Relaxed structures from a DFT study of P on O's site in Nb2O5 (C2/c)

They can include metastable forms and reference structures, such as a clean host or a free molecule. Learned potentials proposed many of the starting structures, and made any amorphous part.

A periodic cell (Nb48O119P, charge +3), relaxed in r2SCAN:
168
Lattice="-12.7944 0 -0.0595 -3.5454 7.3394 -10.813 -3.5454 -7.3394 -10.813" pbc="T T T"
O -17.272 -0.326 -21.052
P -7.36 -0.778 -20.309
O -10.318 -0.337 -19.581
O -12.812 0.278 -19.144
O -15.622 -0.297 -18.75
O -11.767 -2.091 -18.256
O -18.189 0.331 -18.276
Nb -9.983 -1.195 -17.569
Nb -16.349 1.234 -17.596
Nb -12.788 1.264 -17.599
O -14.579 1.98 -17.589
O -8.172 -0.436 -17.503
Nb -6.393 -1.081 -17.308
O -17.392 -2.075 -16.95
O -17.383 2.783 -16.97
O -10.996 0.352 -16.924
O -7.099 -2.771 -16.452
O -13.503 -0.301 -16.46
O -7.104 2.17 -16.385
O -16.369 0.256 -16.058
O -9.954 -2.176 -16.04
O -9.955 2.721 -16.042
O -12.459 -2.827 -15.566
O -12.478 2.071 -15.559
O -6.102 -0.352 -15.486
O -8.858 -4.441 -14.879
Nb -10.655 -3.727 -14.879
Nb -7.081 -3.724 -14.872
O -15.256 -2.024 -14.877
Nb -17.009 -1.29 -14.86
Nb -13.462 -1.278 -14.925
O -8.884 0.457 -14.858
Nb -10.676 1.182 -14.887
O -15.286 2.899 -14.912
Nb -17.063 3.617 -14.917
Nb -13.494 3.623 -14.908
Nb -7.144 1.266 -14.804
O -5.279 -2.815 -14.188
O -11.694 -0.375 -14.227
O -5.285 2.081 -14.188
O -11.683 4.506 -14.238
O -14.205 -4.62 -13.76
O -14.226 0.272 -13.794
O -7.786 -2.166 -13.723
O -7.817 2.758 -13.685
O -14.186 5.159 -13.737
O -17.049 -5.172 -13.418
O -10.665 -2.735 -13.345
O -17.041 -0.281 -13.347
O -10.647 2.155 -13.348
O -17.057 4.577 -13.344
O -13.186 -2.093 -12.861
O -13.175 2.789 -12.868
O -6.766 -4.56 -12.826
O -6.776 0.376 -12.801
O -6.764 5.271 -12.848
Nb -14.2 1.232 -12.254
Nb -11.359 -6.086 -12.19
Nb -7.822 -6.109 -12.229
O -9.582 -5.342 -12.234
Nb -14.185 -3.63 -12.228
O -15.998 -2.95 -12.2
Nb -11.361 -1.188 -12.196
Nb -7.783 -1.192 -12.182
O -9.575 -0.476 -12.167
O -15.977 1.983 -12.204
Nb -11.377 3.691 -12.187
O -9.575 4.437 -12.167
Nb -14.175 6.164 -12.213
Nb -4.973 -3.681 -12.124
Nb -4.968 1.28 -12.14
Nb -7.798 3.76 -12.134
O -12.371 5.237 -11.561
O -12.425 -4.558 -11.536
O -5.994 -2.141 -11.49
O -12.404 0.354 -11.543
O -5.922 2.903 -11.483
O -14.953 -5.254 -11.099
O -14.917 -0.307 -11.08
O -8.527 -2.731 -11.019
O -8.451 2.191 -10.98
O -14.895 4.682 -11.003
O -8.512 7.066 -11.031
O -11.259 -7.052 -10.65
O -11.39 -2.182 -10.655
O -11.385 2.704 -10.652
O -4.867 -4.751 -10.608
O -4.986 0.29 -10.609
O -4.626 5.596 -10.466
O -13.922 -2.852 -10.168
O -13.925 2.079 -10.198
O -7.392 4.604 -10.165
O -7.533 -5.265 -10.134
O -7.489 -0.377 -10.121
Nb -14.863 -6.114 -9.523
Nb -5.887 -6.08 -9.45
O -10.315 -4.448 -9.487
Nb -12.098 -3.71 -9.512
Nb -8.567 -3.648 -9.453
O -3.909 -2.001 -9.46
Nb -14.92 -1.273 -9.537
O -10.301 0.431 -9.494
Nb -12.081 1.15 -9.508
Nb -8.526 1.151 -9.476
O -3.906 3.017 -9.471
Nb -14.862 3.577 -9.53
O -10.296 5.325 -9.516
Nb -12.091 6.123 -9.512
Nb -8.556 6.094 -9.48
Nb -5.69 -1.272 -9.445
Nb -5.742 3.581 -9.445
O -13.115 -5.316 -8.872
O -13.117 -0.384 -8.866
O -6.705 -2.837 -8.81
O -6.676 2.078 -8.788
O -13.198 4.588 -8.816
O -3.164 5.547 -8.45
O -2.905 -4.693 -8.31
O -9.25 -2.153 -8.322
O -2.827 0.299 -8.324
O -9.214 2.713 -8.333
O -12.11 -2.757 -7.96
O -12.153 2.183 -8
O -5.707 4.655 -7.959
O -5.654 -5.22 -7.888
O -5.693 -0.304 -7.903
O -14.621 -2.114 -7.486
O -14.682 2.903 -7.502
O -8.199 -4.547 -7.444
O -8.208 0.364 -7.44
Nb -12.801 3.766 -6.854
Nb -2.838 -3.658 -6.777
Nb -6.419 -3.617 -6.753
O -4.613 -2.931 -6.77
Nb -12.828 -1.2 -6.806
Nb -9.254 -1.165 -6.764
O -11.036 -0.467 -6.816
Nb -2.839 1.278 -6.787
O -4.625 1.982 -6.78
Nb -9.225 3.69 -6.793
O -11.02 4.44 -6.82
Nb -6.402 1.237 -6.73
O -13.831 0.372 -6.187
O -7.431 -2.085 -6.123
O -7.422 2.798 -6.119
O -9.95 -2.726 -5.631
O -3.564 -0.288 -5.648
O -9.952 2.159 -5.642
O -12.818 -2.168 -5.26
O -12.788 2.753 -5.308
O -6.385 0.272 -5.194
O -8.916 -0.373 -4.755
O -2.527 -2.814 -4.728
O -2.525 2.081 -4.739
Nb -13.462 1.264 -4.185
O -5.349 -2.028 -4.11
Nb -7.139 -1.281 -4.061
Nb -3.595 -1.288 -4.131
O -11.72 0.454 -4.135
Nb -9.935 1.186 -4.096
O -1.722 -0.345 -3.443
O -8.131 2.073 -3.437
O -4.265 0.258 -2.955
O -7.104 -0.304 -2.527
O -9.607 0.357 -2.068
Nb -1.439 -1.069 -1.61
O -12.443 -0.426 -1.508
O -2.443 0.345 -0.727

A periodic cell (Nb48O119P, atomic moments summing to 0.8 μB), relaxed in r2SCAN:
168
Lattice="-12.7944 0 -0.0595 -3.5454 7.3394 -10.813 -3.5454 -7.3394 -10.813" pbc="T T T"
O -17.343 -0.382 -21.017
P -7.621 -0.394 -20.323
O -10.407 -0.289 -19.55
O -12.876 0.296 -19.129
O -15.618 -0.286 -18.751
O -11.773 -2.105 -18.254
O -18.12 0.358 -18.281
Nb -9.994 -1.151 -17.586
Nb -6.433 -1.133 -17.618
Nb -16.332 1.275 -17.613
Nb -12.791 1.265 -17.593
O -14.562 2.027 -17.574
O -8.221 -0.442 -17.398
O -17.375 -2.059 -16.98
O -11.001 0.379 -16.904
O -17.38 2.801 -16.946
O -7.094 -2.698 -16.419
O -13.499 -0.286 -16.427
O -7.118 2.185 -16.383
O -10.011 -2.179 -16.061
O -16.326 0.291 -16.072
O -9.963 2.731 -16.02
O -12.495 -2.838 -15.557
O -6.071 -0.347 -15.564
O -12.479 2.084 -15.532
O -8.87 -4.429 -14.899
Nb -10.658 -3.709 -14.89
Nb -7.088 -3.689 -14.899
O -15.292 -1.994 -14.917
Nb -13.496 -1.29 -14.901
Nb -17.063 -1.24 -14.933
Nb -10.681 1.173 -14.864
Nb -7.098 1.176 -14.867
O -15.286 2.914 -14.892
Nb -17.068 3.63 -14.899
Nb -13.491 3.63 -14.898
O -8.884 0.472 -14.832
O -5.292 -2.794 -14.215
O -11.696 -0.375 -14.234
O -5.285 2.086 -14.2
O -11.671 4.51 -14.236
O -14.215 0.265 -13.751
O -14.213 -4.625 -13.746
O -7.811 -2.153 -13.719
O -7.783 2.74 -13.694
O -14.16 5.167 -13.726
O -17.048 -5.148 -13.405
O -17.073 -0.269 -13.386
O -10.659 -2.737 -13.346
O -10.658 2.154 -13.327
O -17.068 4.584 -13.317
O -13.19 -2.109 -12.852
O -13.174 2.8 -12.85
O -6.782 -4.521 -12.847
O -6.786 0.387 -12.814
O -6.758 5.284 -12.833
Nb -4.973 6.265 -12.343
Nb -11.377 -6.077 -12.185
Nb -7.823 -6.058 -12.23
O -9.601 -5.325 -12.234
Nb -14.225 -3.674 -12.185
Nb -4.984 -3.597 -12.187
O -15.993 -2.89 -12.221
Nb -11.397 -1.213 -12.18
Nb -7.818 -1.168 -12.184
O -9.604 -0.466 -12.179
Nb -14.181 1.246 -12.218
O -15.975 1.97 -12.206
Nb -11.361 3.699 -12.174
Nb -7.783 3.73 -12.169
O -9.569 4.43 -12.169
Nb -14.173 6.164 -12.189
Nb -4.97 1.279 -12.149
O -12.356 5.251 -11.554
O -12.401 -4.542 -11.53
O -6.004 -2.068 -11.514
O -12.404 0.347 -11.543
O -5.919 2.907 -11.495
O -14.919 -0.299 -11.055
O -8.541 7.079 -11.058
O -14.946 -5.193 -11.045
O -8.526 -2.711 -11.014
O -8.449 2.2 -10.981
O -14.889 4.634 -11.038
O -11.31 -7.044 -10.648
O -4.969 -4.584 -10.633
O -11.376 -2.174 -10.64
O -4.983 0.293 -10.622
O -11.364 2.716 -10.64
O -4.614 5.651 -10.4
O -7.555 -5.26 -10.175
O -13.901 -2.826 -10.155
O -13.883 2.054 -10.163
O -7.375 4.621 -10.171
O -7.496 -0.359 -10.122
Nb -14.971 -6.214 -9.499
Nb -5.768 -6.016 -9.471
O -10.312 -4.436 -9.486
Nb -12.119 -3.736 -9.481
Nb -8.548 -3.694 -9.478
O -3.915 -1.995 -9.463
Nb -14.921 -1.273 -9.517
Nb -5.702 -1.277 -9.459
O -10.3 0.435 -9.525
Nb -12.103 1.177 -9.479
Nb -8.547 1.162 -9.471
O -3.921 2.956 -9.53
Nb -14.908 3.601 -9.523
O -10.278 5.361 -9.486
Nb -12.073 6.092 -9.491
Nb -8.505 6.146 -9.493
Nb -5.736 3.616 -9.446
O -13.09 -5.274 -8.832
O -6.703 -2.83 -8.819
O -13.116 -0.374 -8.837
O -6.672 2.118 -8.782
O -13.086 4.514 -8.848
O -2.888 -4.668 -8.281
O -9.232 -2.162 -8.319
O -2.849 0.271 -8.308
O -9.224 2.71 -8.329
O -2.796 5.005 -8.205
O -12.057 2.154 -7.955
O -5.661 4.692 -7.965
O -5.625 -5.189 -7.853
O -12.087 -2.737 -7.947
O -5.698 -0.284 -7.926
O -8.198 -4.547 -7.45
O -14.606 -2.103 -7.471
O -8.202 0.37 -7.45
O -14.564 2.756 -7.482
Nb -2.836 -3.65 -6.766
O -4.619 -2.897 -6.751
Nb -12.805 -1.205 -6.795
Nb -9.229 -1.178 -6.777
O -11.017 -0.468 -6.807
Nb -2.826 1.251 -6.767
O -4.609 1.993 -6.774
Nb -9.233 3.706 -6.794
Nb -12.817 3.766 -6.837
O -11.018 4.436 -6.804
Nb -6.398 -3.638 -6.748
Nb -6.389 1.252 -6.741
O -13.823 0.349 -6.151
O -7.427 -2.083 -6.124
O -7.431 2.787 -6.121
O -9.944 -2.725 -5.624
O -3.553 -0.293 -5.618
O -9.955 2.151 -5.642
O -12.79 2.76 -5.286
O -12.795 -2.172 -5.244
O -6.377 0.269 -5.213
O -2.514 -2.796 -4.699
O -8.912 -0.367 -4.75
O -2.523 2.094 -4.735
Nb -13.477 1.26 -4.159
O -5.338 -2.014 -4.077
Nb -7.133 -1.279 -4.064
Nb -3.579 -1.273 -4.084
O -11.725 0.469 -4.133
Nb -9.932 1.191 -4.095
O -1.721 -0.337 -3.403
O -8.141 2.08 -3.437
O -4.272 0.287 -2.953
O -7.112 -0.296 -2.534
O -9.617 0.365 -2.051
O -12.424 -0.433 -1.557
O -2.482 0.371 -0.765

A periodic cell (Nb48O119P, charge +2, atomic moments summing to 0.9 μB), relaxed in r2SCAN:
168
Lattice="-12.7944 0 -0.0595 -3.5454 7.3394 -10.813 -3.5454 -7.3394 -10.813" pbc="T T T"
O -17.297 -0.331 -21.055
P -7.444 -0.795 -20.278
O -10.388 -0.335 -19.562
O -12.862 0.301 -19.141
O -15.637 -0.276 -18.759
O -18.202 0.346 -18.291
O -11.778 -2.092 -18.243
Nb -9.986 -1.166 -17.597
Nb -16.352 1.258 -17.62
Nb -12.792 1.272 -17.603
O -14.586 2.003 -17.582
O -8.171 -0.42 -17.492
Nb -6.389 -1.068 -17.316
O -17.39 -2.061 -16.961
O -17.387 2.799 -16.959
O -11.002 0.367 -16.923
O -7.098 -2.762 -16.464
O -13.5 -0.287 -16.454
O -7.107 2.184 -16.38
O -9.967 -2.17 -16.069
O -16.375 0.269 -16.078
O -9.951 2.727 -16.041
O -12.465 -2.823 -15.568
O -6.101 -0.338 -15.49
O -12.477 2.087 -15.548
O -8.857 -4.43 -14.89
Nb -10.649 -3.707 -14.895
Nb -7.079 -3.712 -14.882
O -15.253 -2.009 -14.892
Nb -17.003 -1.265 -14.875
Nb -13.457 -1.271 -14.924
O -8.886 0.466 -14.856
Nb -10.677 1.192 -14.887
O -15.285 2.908 -14.908
Nb -17.063 3.623 -14.923
Nb -13.494 3.635 -14.904
Nb -7.146 1.275 -14.804
O -5.279 -2.789 -14.217
O -11.691 -0.365 -14.232
O -5.283 2.091 -14.191
O -11.678 4.514 -14.235
O -14.193 -4.612 -13.763
O -14.222 0.278 -13.789
O -7.789 -2.157 -13.729
O -7.814 2.766 -13.679
O -14.174 5.168 -13.73
O -17.039 -5.153 -13.423
O -10.653 -2.723 -13.356
O -17.036 -0.27 -13.353
O -10.644 2.162 -13.344
O -17.046 4.577 -13.339
O -13.176 -2.084 -12.866
O -13.172 2.797 -12.862
O -6.757 -4.536 -12.844
O -6.776 0.385 -12.802
O -6.757 5.278 -12.841
Nb -14.198 1.238 -12.25
Nb -11.345 -6.066 -12.197
Nb -7.784 -6.081 -12.186
O -9.555 -5.337 -12.212
Nb -14.187 -3.623 -12.228
O -15.978 -2.919 -12.22
Nb -11.361 -1.189 -12.192
Nb -7.787 -1.191 -12.181
O -9.575 -0.467 -12.166
O -15.975 1.988 -12.204
Nb -11.375 3.696 -12.187
O -9.578 4.446 -12.166
Nb -14.163 6.181 -12.204
Nb -4.972 -3.643 -12.149
Nb -4.969 1.282 -12.144
Nb -7.799 3.773 -12.129
O -12.364 5.247 -11.556
O -12.408 -4.548 -11.539
O -5.986 -2.092 -11.502
O -12.398 0.363 -11.54
O -5.921 2.906 -11.488
O -14.955 -5.237 -11.113
O -14.908 -0.295 -11.074
O -8.501 -2.737 -11.024
O -8.452 2.193 -10.986
O -14.892 4.678 -11.012
O -8.51 7.062 -11.044
O -11.278 -7.038 -10.659
O -11.382 -2.178 -10.658
O -4.915 -4.662 -10.626
O -4.98 0.305 -10.608
O -11.378 2.714 -10.649
O -4.626 5.553 -10.487
O -13.909 -2.838 -10.175
O -13.918 2.087 -10.197
O -7.396 4.598 -10.17
O -7.471 -5.281 -10.134
O -7.487 -0.37 -10.122
Nb -14.907 -6.135 -9.552
O -10.298 -4.438 -9.493
Nb -12.089 -3.723 -9.502
Nb -8.507 -3.725 -9.489
O -3.902 -1.989 -9.465
Nb -14.91 -1.274 -9.534
Nb -5.688 -1.272 -9.454
O -10.299 0.433 -9.495
Nb -12.076 1.157 -9.51
Nb -8.525 1.156 -9.478
O -3.902 3.019 -9.468
Nb -14.859 3.587 -9.534
Nb -5.74 3.584 -9.456
O -10.298 5.354 -9.492
Nb -12.074 6.127 -9.515
Nb -8.521 6.13 -9.477
Nb -5.689 -6.135 -9.437
O -13.125 -5.28 -8.855
O -13.11 -0.372 -8.866
O -6.688 -2.837 -8.816
O -6.678 2.085 -8.793
O -13.2 4.599 -8.821
O -3.174 5.547 -8.446
O -2.889 -4.661 -8.307
O -9.217 -2.179 -8.331
O -2.822 0.305 -8.323
O -9.219 2.715 -8.339
O -12.095 -2.738 -7.966
O -12.147 2.192 -8.002
O -5.708 4.674 -7.978
O -5.642 -5.235 -7.878
O -5.692 -0.297 -7.914
O -14.611 -2.095 -7.489
O -14.677 2.907 -7.502
O -8.189 -4.546 -7.449
O -8.201 0.364 -7.449
Nb -12.803 3.774 -6.858
Nb -6.409 -3.622 -6.761
Nb -2.83 -3.646 -6.782
O -4.618 -2.921 -6.768
Nb -12.811 -1.19 -6.807
Nb -9.235 -1.191 -6.799
O -11.022 -0.468 -6.821
Nb -2.835 1.282 -6.786
O -4.623 1.986 -6.786
Nb -9.227 3.696 -6.8
O -11.023 4.446 -6.822
Nb -6.401 1.24 -6.738
O -13.822 0.384 -6.188
O -7.425 -2.085 -6.123
O -7.424 2.798 -6.128
O -9.947 -2.722 -5.631
O -3.561 -0.27 -5.635
O -9.95 2.163 -5.644
O -12.806 -2.159 -5.259
O -12.784 2.765 -5.31
O -6.379 0.277 -5.201
O -8.908 -0.366 -4.755
O -2.524 -2.79 -4.713
O -2.519 2.094 -4.739
Nb -13.456 1.274 -4.184
O -5.345 -2.01 -4.095
Nb -7.14 -1.271 -4.065
Nb -3.593 -1.268 -4.115
O -11.713 0.466 -4.135
Nb -9.923 1.19 -4.101
O -1.705 -0.337 -3.439
O -8.119 2.086 -3.439
O -4.225 0.272 -2.914
O -7.099 -0.289 -2.532
O -9.598 0.369 -2.068
Nb -1.419 -1.075 -1.614
O -12.43 -0.418 -1.504
O -2.4 0.346 -0.701

A periodic cell (Nb48O119P, charge +5), relaxed in r2SCAN:
168
Lattice="-12.7944 0 -0.0595 -3.5454 7.3394 -10.813 -3.5454 -7.3394 -10.813" pbc="T T T"
O -17.496 -0.352 -20.969
O -10.389 -0.27 -19.621
O -12.832 0.249 -19.119
O -15.655 -0.253 -18.77
O -11.641 -2.156 -18.294
O -18.142 0.363 -18.262
Nb -10.026 -1.154 -17.568
O -8.136 -0.462 -17.596
Nb -12.789 1.282 -17.612
O -14.552 2.02 -17.576
Nb -16.303 1.239 -17.533
Nb -6.351 -1.051 -17.335
O -17.365 -2.069 -16.965
O -17.375 2.772 -16.98
O -10.965 0.364 -16.918
O -7.079 -2.756 -16.479
O -13.474 -0.286 -16.461
O -7.101 2.16 -16.395
O -9.894 -2.21 -16.111
O -16.318 0.252 -16.015
O -9.937 2.74 -16.047
O -12.422 -2.802 -15.588
O -12.463 2.089 -15.565
O -6.08 -0.36 -15.522
O -8.856 -4.449 -14.885
Nb -10.65 -3.735 -14.891
Nb -7.085 -3.722 -14.91
O -15.231 -2.05 -14.902
Nb -16.984 -1.352 -14.906
Nb -13.443 -1.269 -14.931
O -8.886 0.455 -14.892
Nb -10.654 1.244 -14.881
O -15.289 2.902 -14.924
Nb -17.065 3.621 -14.926
Nb -13.499 3.635 -14.92
Nb -7.147 1.265 -14.813
O -5.267 -2.837 -14.212
O -11.674 -0.345 -14.246
O -5.284 2.073 -14.199
O -11.709 4.525 -14.232
O -14.189 -4.609 -13.755
O -14.212 0.275 -13.797
O -7.77 -2.173 -13.745
O -7.837 2.745 -13.697
O -14.217 5.185 -13.749
O -17.044 -5.185 -13.427
O -10.636 -2.7 -13.384
O -17.012 -0.337 -13.366
O -17.055 4.587 -13.359
O -10.639 2.181 -13.324
O -13.155 -2.074 -12.876
O -13.182 2.809 -12.869
O -6.762 -4.569 -12.839
O -6.766 0.356 -12.833
O -6.776 5.247 -12.849
Nb -11.326 -1.115 -12.277
Nb -14.2 1.235 -12.257
Nb -11.372 -6.062 -12.195
Nb -7.82 -6.104 -12.247
O -9.585 -5.353 -12.214
Nb -14.172 -3.603 -12.232
O -15.992 -2.937 -12.228
Nb -7.767 -1.215 -12.198
O -9.546 -0.438 -12.21
Nb -4.919 1.173 -12.229
O -15.98 1.987 -12.222
Nb -11.429 3.71 -12.183
Nb -7.871 3.779 -12.165
O -9.623 4.473 -12.193
Nb -14.197 6.16 -12.215
Nb -4.957 -3.682 -12.149
O -12.376 -4.506 -11.553
O -12.387 0.379 -11.569
O -5.984 -2.146 -11.504
O -5.919 2.86 -11.517
O -12.417 5.28 -11.523
O -14.886 -5.183 -11.056
O -14.912 -0.294 -11.089
O -14.9 4.591 -11.071
O -8.522 -2.723 -11.031
O -8.448 2.205 -10.983
O -8.549 7.068 -11.038
O -11.303 -2.089 -10.68
O -11.402 -7.04 -10.64
O -4.829 -4.775 -10.647
O -4.974 0.293 -10.63
O -11.396 2.736 -10.649
O -4.725 5.301 -10.558
O -13.874 -2.806 -10.181
O -13.916 2.071 -10.19
O -7.428 4.577 -10.182
O -7.493 -5.24 -10.144
O -7.478 -0.364 -10.137
Nb -5.742 3.434 -9.672
Nb -11.987 -3.535 -9.582
Nb -5.861 -6.058 -9.5
Nb -14.604 -5.99 -9.463
O -10.284 -4.443 -9.498
O -3.903 -2.003 -9.48
Nb -14.923 -1.259 -9.542
Nb -5.68 -1.26 -9.459
O -10.31 0.431 -9.53
Nb -8.548 1.137 -9.49
Nb -12.096 1.156 -9.517
Nb -14.857 3.597 -9.546
O -10.326 5.342 -9.478
Nb -12.081 6.112 -9.506
Nb -8.539 6.096 -9.502
Nb -8.547 -3.625 -9.449
O -3.926 2.974 -9.41
P -4.436 6.015 -9.166
O -13.015 -5.206 -8.865
O -13.115 -0.367 -8.865
O -6.694 -2.823 -8.817
O -6.682 2.104 -8.773
O -13.2 4.588 -8.836
O -3.061 5.487 -8.552
O -2.959 -4.769 -8.304
O -9.241 -2.138 -8.326
O -2.828 0.288 -8.324
O -9.222 2.699 -8.336
O -5.446 5.034 -8.325
O -12.052 -2.704 -7.97
O -12.12 2.183 -8.001
O -5.667 -5.209 -7.928
O -5.68 -0.29 -7.917
O -8.182 -4.541 -7.455
O -14.602 -2.146 -7.507
O -8.202 0.371 -7.453
O -14.65 2.881 -7.495
Nb -12.784 3.735 -6.86
Nb -2.841 -3.67 -6.798
Nb -6.418 -3.6 -6.766
O -4.602 -2.932 -6.788
Nb -12.823 -1.192 -6.806
Nb -9.251 -1.149 -6.762
O -11.031 -0.45 -6.807
Nb -2.842 1.284 -6.793
O -4.625 1.997 -6.773
Nb -9.222 3.665 -6.794
O -11 4.439 -6.831
Nb -6.392 1.222 -6.722
O -13.83 0.373 -6.186
O -7.427 -2.08 -6.125
O -7.412 2.787 -6.116
O -9.951 -2.713 -5.637
O -3.559 -0.287 -5.644
O -9.939 2.168 -5.633
O -12.82 -2.168 -5.266
O -12.769 2.756 -5.302
O -6.375 0.268 -5.183
O -2.532 -2.828 -4.756
O -8.911 -0.359 -4.752
O -2.519 2.079 -4.747
Nb -13.47 1.254 -4.194
O -5.352 -2.032 -4.103
Nb -3.595 -1.302 -4.139
O -11.723 0.449 -4.121
Nb -9.944 1.185 -4.084
Nb -7.138 -1.272 -4.047
O -1.716 -0.365 -3.43
O -8.126 2.078 -3.419
O -4.259 0.251 -2.958
O -7.117 -0.298 -2.512
O -9.635 0.367 -2.052
Nb -1.428 -1.074 -1.609
O -12.469 -0.426 -1.371
O -2.46 0.304 -0.718

A periodic cell (Nb48O119P, charge +4, atomic moments summing to 0.8 μB), relaxed in r2SCAN:
168
Lattice="-12.7944 0 -0.0595 -3.5454 7.3394 -10.813 -3.5454 -7.3394 -10.813" pbc="T T T"
O -17.491 -0.338 -20.987
O -10.431 -0.292 -19.595
O -12.874 0.266 -19.121
O -15.664 -0.242 -18.778
O -11.654 -2.164 -18.282
O -18.166 0.377 -18.272
Nb -10.041 -1.146 -17.576
O -8.15 -0.454 -17.606
Nb -16.319 1.258 -17.565
Nb -12.8 1.289 -17.617
O -14.566 2.033 -17.582
Nb -6.357 -1.032 -17.331
O -17.368 -2.054 -16.984
O -17.378 2.79 -16.976
O -10.977 0.366 -16.916
O -7.081 -2.75 -16.499
O -13.477 -0.28 -16.461
O -7.099 2.175 -16.392
O -9.903 -2.211 -16.119
O -16.329 0.263 -16.045
O -9.937 2.738 -16.048
O -12.426 -2.806 -15.593
O -12.465 2.091 -15.56
O -6.086 -0.346 -15.524
O -8.85 -4.442 -14.897
Nb -10.642 -3.731 -14.904
Nb -7.077 -3.712 -14.926
O -15.226 -2.04 -14.92
Nb -16.978 -1.334 -14.921
Nb -13.435 -1.27 -14.935
O -8.885 0.463 -14.894
Nb -10.656 1.242 -14.88
O -15.289 2.905 -14.922
Nb -17.064 3.63 -14.928
Nb -13.5 3.637 -14.922
Nb -7.149 1.284 -14.806
O -5.268 -2.812 -14.255
O -11.671 -0.346 -14.247
O -5.28 2.08 -14.204
O -11.703 4.523 -14.234
O -14.176 -4.611 -13.765
O -7.773 -2.166 -13.76
O -14.212 0.276 -13.8
O -14.206 5.189 -13.753
O -7.831 2.758 -13.688
O -17.031 -5.17 -13.436
O -10.631 -2.703 -13.391
O -17.005 -0.328 -13.376
O -17.041 4.589 -13.356
O -10.635 2.181 -13.324
O -6.748 -4.545 -12.868
O -13.147 -2.069 -12.886
O -13.18 2.808 -12.867
O -6.766 0.363 -12.838
O -6.764 5.258 -12.84
O -15.97 -2.909 -12.256
Nb -11.323 -1.13 -12.266
Nb -14.198 1.231 -12.258
Nb -11.355 -6.054 -12.204
Nb -7.781 -6.07 -12.203
O -9.56 -5.351 -12.206
Nb -4.957 -3.666 -12.158
Nb -14.179 -3.591 -12.247
Nb -7.764 -1.221 -12.203
O -9.548 -0.44 -12.21
Nb -4.921 1.176 -12.232
O -15.978 1.985 -12.225
Nb -11.427 3.709 -12.188
Nb -7.87 3.797 -12.151
O -9.625 4.479 -12.192
Nb -14.181 6.169 -12.22
O -12.371 -4.515 -11.558
O -12.385 0.377 -11.57
O -5.978 -2.102 -11.517
O -5.914 2.864 -11.525
O -12.409 5.282 -11.526
O -14.906 -5.173 -11.082
O -14.904 -0.291 -11.086
O -14.895 4.598 -11.077
O -8.535 7.061 -11.05
O -8.505 -2.734 -11.043
O -8.447 2.203 -10.991
O -11.391 -7.038 -10.652
O -4.868 -4.69 -10.655
O -11.311 -2.113 -10.683
O -11.39 2.737 -10.652
O -4.971 0.301 -10.633
O -4.724 5.312 -10.558
O -7.423 -5.252 -10.172
O -13.868 -2.806 -10.195
O -13.914 2.077 -10.193
O -7.425 4.566 -10.187
O -7.479 -0.364 -10.141
Nb -5.745 3.432 -9.677
Nb -11.982 -3.579 -9.574
Nb -14.857 3.605 -9.552
Nb -5.673 -6.156 -9.456
Nb -14.67 -6.006 -9.5
O -10.267 -4.446 -9.51
Nb -8.474 -3.722 -9.504
O -3.896 -1.998 -9.487
Nb -14.911 -1.271 -9.544
Nb -5.679 -1.268 -9.473
O -10.313 0.426 -9.538
Nb -8.55 1.133 -9.499
Nb -12.096 1.159 -9.52
O -10.324 5.355 -9.461
Nb -12.061 6.116 -9.511
Nb -8.511 6.128 -9.496
O -3.922 2.978 -9.42
P -4.452 6.014 -9.159
O -13.059 -5.208 -8.871
O -13.107 -0.366 -8.868
O -6.681 -2.831 -8.827
O -6.683 2.102 -8.781
O -13.2 4.596 -8.843
O -3.071 5.508 -8.561
O -2.928 -4.705 -8.301
O -9.207 -2.18 -8.344
O -2.82 0.29 -8.328
O -9.225 2.693 -8.344
O -5.452 5.018 -8.322
O -12.056 -2.713 -7.979
O -12.119 2.189 -8.007
O -5.636 -5.221 -7.913
O -5.678 -0.29 -7.933
O -8.173 -4.556 -7.466
O -14.595 -2.122 -7.506
O -8.196 0.363 -7.471
O -14.651 2.888 -7.504
Nb -12.789 3.749 -6.871
Nb -6.403 -3.621 -6.78
Nb -2.833 -3.643 -6.785
O -4.606 -2.915 -6.78
Nb -12.802 -1.185 -6.81
Nb -9.225 -1.193 -6.81
O -11.013 -0.469 -6.823
Nb -2.836 1.282 -6.799
O -4.623 1.991 -6.786
Nb -9.225 3.658 -6.801
O -11.002 4.442 -6.837
Nb -6.391 1.216 -6.734
O -13.818 0.38 -6.192
O -7.421 -2.091 -6.133
O -7.414 2.779 -6.125
O -9.948 -2.724 -5.644
O -3.555 -0.273 -5.635
O -9.941 2.166 -5.643
O -12.81 -2.165 -5.269
O -12.768 2.769 -5.313
O -6.365 0.264 -5.195
O -8.903 -0.36 -4.76
O -2.511 2.087 -4.756
O -2.526 -2.804 -4.736
Nb -13.46 1.267 -4.201
O -5.347 -2.018 -4.095
Nb -7.143 -1.272 -4.058
Nb -3.597 -1.276 -4.12
O -11.715 0.457 -4.129
Nb -9.93 1.18 -4.094
O -1.698 -0.354 -3.432
O -8.115 2.078 -3.427
O -4.217 0.264 -2.917
O -7.109 -0.291 -2.526
O -9.623 0.369 -2.059
Nb -1.413 -1.066 -1.616
O -12.452 -0.421 -1.382
O -2.419 0.309 -0.697
